Crystal record: SrHfAs6 (Cm)

The starting structure is that of EuAs3 (C2/m), with Eu replaced by equal parts of Sr and Hf in one ordered arrangement.

We optimised the atoms and lattice with plane-wave PBE in VASP, keeping the symmetry. For comparison we relaxed it with the machine-learned potential PET-MAD-S 1.6.

Computing times, on virtual CPUs of a shared server
Method | k-points | One run
PBE (VASP) | 6×6×7 | 3.2 min on 2 CPUs
r2SCAN (VASP) | 6×6×7 | 6 min on 4 CPUs
PET-MAD-S 1.6 | n/a | under 1 s on 1 CPU
One run is the wall time to compute the 8-atom cell from scratch, at fixed geometry with those k-points, plus any analysis of its bands, orbitals and charges, which differs between methods.

A machine-learned potential finds that this structure, once disturbed, distorts and gains at least 27 meV per atom. The density of states is a broadened average over interpolated bands, and can be 20% or more from the value at the Fermi level itself.

Property | PBE | PET-MAD-S 1.6
Formation energy (eV/atom) | −0.357 | −0.426
Volume per atom (Å³) | 22.80 | 22.62
Density of states at E_F (states/eV per atom) | 0.39 | n/a

It has no band gap in PBE, and the states at the Fermi level are mainly As p and Hf d.

At 0 K, PET-MAD-S 1.6 finds almost no stiffness against one strain.

The crystal is monoclinic (Cm). Its primitive cell in extended XYZ format, in Å:
8
Lattice="4.632 -3.8878 0.2157 4.632 3.8878 0.2157 -1.8945 0 4.9753" pbc="T T T"
As 3.163 0 3.843
As 4.378 0 1.225
As 4.361 -2.525 4.209
As 4.361 2.525 4.209
As 2.886 2.024 1.221
As 2.886 -2.024 1.221
Sr 6.292 0 3.791
Hf 1.152 0 1.906